Relaxed structures: Ti2CS

Films of Ti2CS with (11-20) faces were cut to different thicknesses. Each has the bulk's composition, and bare surfaces. The in-plane lattice was held at the bulk's, and all atoms relaxed.

The (11-20) surface of Ti2CS (P63/mmc), 4.7 Å film, relaxed in PBEsol:
24
Lattice="11.1431 0 0 0 5.4827 0 0 0 16.1655" pbc="T T F"
S 2.786 0.682 6.173
S 8.357 4.801 6.173
C 0 2.741 6.603
C 5.572 2.741 6.603
Ti 6.679 1.046 6.671
Ti 10.035 1.046 6.671
Ti 1.108 4.436 6.671
Ti 4.464 4.436 6.671
C 0 0 8.083
C 5.572 0 8.083
Ti 1.176 1.768 8.083
Ti 4.396 1.768 8.083
S 8.357 1.92 8.083
S 2.786 3.563 8.083
Ti 6.748 3.715 8.083
Ti 9.967 3.715 8.083
Ti 6.679 1.046 9.495
Ti 10.035 1.046 9.495
Ti 1.108 4.436 9.495
Ti 4.464 4.436 9.495
C 0 2.741 9.563
C 5.572 2.741 9.563
S 2.786 0.682 9.993
S 8.357 4.801 9.993

The (11-20) surface of Ti2CS (P63/mmc), 4.7 Å film, relaxed in r2SCAN:
24
Lattice="11.2226 0 0 0 5.547 0 0 0 16.1655" pbc="T T F"
S 2.806 0.639 6.105
S 8.417 4.908 6.105
C 0 2.774 6.599
C 5.611 2.774 6.599
Ti 6.728 1.076 6.67
Ti 10.106 1.076 6.67
Ti 1.116 4.471 6.67
Ti 4.495 4.471 6.67
C 0 0 8.083
C 5.611 0 8.083
Ti 1.171 1.787 8.083
Ti 4.441 1.787 8.083
S 8.417 1.977 8.083
S 2.806 3.57 8.083
Ti 6.782 3.76 8.083
Ti 10.052 3.76 8.083
Ti 6.728 1.076 9.495
Ti 10.106 1.076 9.495
Ti 1.116 4.471 9.495
Ti 4.495 4.471 9.495
C 0 2.774 9.566
C 5.611 2.774 9.566
S 2.806 0.639 10.061
S 8.417 4.908 10.061

The (11-20) surface of Ti2CS (P63/mmc), 6.3 Å film, relaxed in PBEsol:
32
Lattice="11.1431 0 0 0 5.4827 0 0 0 17.7483" pbc="T T F"
S 2.786 0.668 6.16
S 8.357 4.814 6.16
C 0 2.741 6.609
C 5.572 2.741 6.609
Ti 6.702 1.044 6.709
Ti 10.012 1.044 6.709
Ti 1.131 4.439 6.709
Ti 4.441 4.439 6.709
C 0 0 8.076
C 5.572 0 8.076
Ti 1.141 1.792 8.066
Ti 4.431 1.792 8.066
S 8.357 1.897 8.113
S 2.786 3.586 8.113
Ti 6.712 3.69 8.066
Ti 10.003 3.69 8.066
S 2.786 0.845 9.635
S 8.357 4.638 9.635
Ti 6.712 0.949 9.682
Ti 10.003 0.949 9.682
C 0 2.741 9.673
C 5.572 2.741 9.673
Ti 1.141 4.534 9.682
Ti 4.431 4.534 9.682
Ti 1.131 1.697 11.04
Ti 4.441 1.697 11.04
Ti 6.702 3.785 11.04
Ti 10.012 3.785 11.04
C 0 0 11.139
C 5.572 0 11.139
S 8.357 2.073 11.588
S 2.786 3.41 11.588

The (11-20) surface of Ti2CS (P63/mmc), 6.3 Å film, relaxed in r2SCAN:
32
Lattice="11.2226 0 0 0 5.547 0 0 0 17.7483" pbc="T T F"
S 2.806 0.605 6.049
S 8.417 4.942 6.049
C 0 2.774 6.601
C 5.611 2.774 6.601
Ti 6.744 1.072 6.687
Ti 10.09 1.072 6.687
Ti 1.132 4.475 6.687
Ti 4.479 4.475 6.687
C 0 0 8.055
C 5.611 0 8.055
Ti 1.135 1.815 8.072
Ti 4.476 1.815 8.072
S 8.417 1.935 8.101
S 2.806 3.612 8.101
Ti 6.746 3.732 8.072
Ti 10.088 3.732 8.072
S 2.806 0.838 9.647
S 8.417 4.709 9.647
Ti 6.746 0.959 9.676
Ti 10.088 0.959 9.676
C 0 2.774 9.694
C 5.611 2.774 9.694
Ti 1.135 4.588 9.676
Ti 4.476 4.588 9.676
C 0 0 11.148
C 5.611 0 11.148
Ti 1.132 1.701 11.061
Ti 4.479 1.701 11.061
Ti 6.744 3.846 11.061
Ti 10.09 3.846 11.061
S 8.417 2.169 11.699
S 2.806 3.378 11.699

The (11-20) surface of Ti2CS (P63/mmc), 7.9 Å film, relaxed in PBEsol:
40
Lattice="11.1431 0 0 0 5.4827 0 0 0 19.331" pbc="T T F"
S 2.786 0.692 6.173
S 8.357 4.79 6.173
C 0 2.741 6.626
C 5.572 2.741 6.626
Ti 6.698 1.033 6.7
Ti 10.017 1.033 6.7
Ti 1.126 4.449 6.7
Ti 4.445 4.449 6.7
C 0 0 8.073
C 5.572 0 8.073
Ti 1.145 1.793 8.062
Ti 4.427 1.793 8.062
S 8.357 1.884 8.089
S 2.786 3.599 8.089
Ti 6.716 3.69 8.062
Ti 9.998 3.69 8.062
S 2.786 0.873 9.666
Ti 6.671 0.938 9.666
Ti 10.043 0.938 9.666
C 0 2.741 9.666
C 5.572 2.741 9.666
Ti 1.1 4.545 9.666
Ti 4.472 4.545 9.666
S 8.357 4.61 9.666
S 8.357 1.884 11.242
S 2.786 3.599 11.242
C 0 0 11.258
C 5.572 0 11.258
Ti 1.145 1.793 11.269
Ti 4.427 1.793 11.269
Ti 6.716 3.69 11.269
Ti 9.998 3.69 11.269
Ti 6.698 1.033 12.631
Ti 10.017 1.033 12.631
Ti 1.126 4.449 12.631
Ti 4.445 4.449 12.631
C 0 2.741 12.705
C 5.572 2.741 12.705
S 2.786 0.692 13.158
S 8.357 4.79 13.158

The (11-20) surface of Ti2CS (P63/mmc), 7.9 Å film, relaxed in r2SCAN:
40
Lattice="11.2226 0 0 0 5.547 0 0 0 19.331" pbc="T T F"
S 2.806 0.65 6.078
S 8.417 4.897 6.078
C 0 2.774 6.607
C 5.611 2.774 6.607
Ti 6.74 1.059 6.675
Ti 10.094 1.059 6.675
Ti 1.128 4.488 6.675
Ti 4.483 4.488 6.675
Ti 1.144 1.81 8.045
Ti 4.467 1.81 8.045
Ti 6.755 3.737 8.045
Ti 10.079 3.737 8.045
C 0 0 8.052
C 5.611 0 8.052
S 8.417 1.92 8.064
S 2.806 3.627 8.064
S 2.806 0.873 9.666
Ti 6.71 0.949 9.666
Ti 10.124 0.949 9.666
C 0 2.774 9.666
C 5.611 2.774 9.666
Ti 1.099 4.598 9.666
Ti 4.513 4.598 9.666
S 8.417 4.674 9.666
C 0 0 11.279
C 5.611 0 11.279
Ti 1.144 1.81 11.286
Ti 4.467 1.81 11.286
S 8.417 1.92 11.267
S 2.806 3.627 11.267
Ti 6.755 3.737 11.286
Ti 10.079 3.737 11.286
Ti 6.74 1.059 12.656
Ti 10.094 1.059 12.656
C 0 2.774 12.724
C 5.611 2.774 12.724
Ti 1.128 4.488 12.656
Ti 4.483 4.488 12.656
S 2.806 0.65 13.253
S 8.417 4.897 13.253
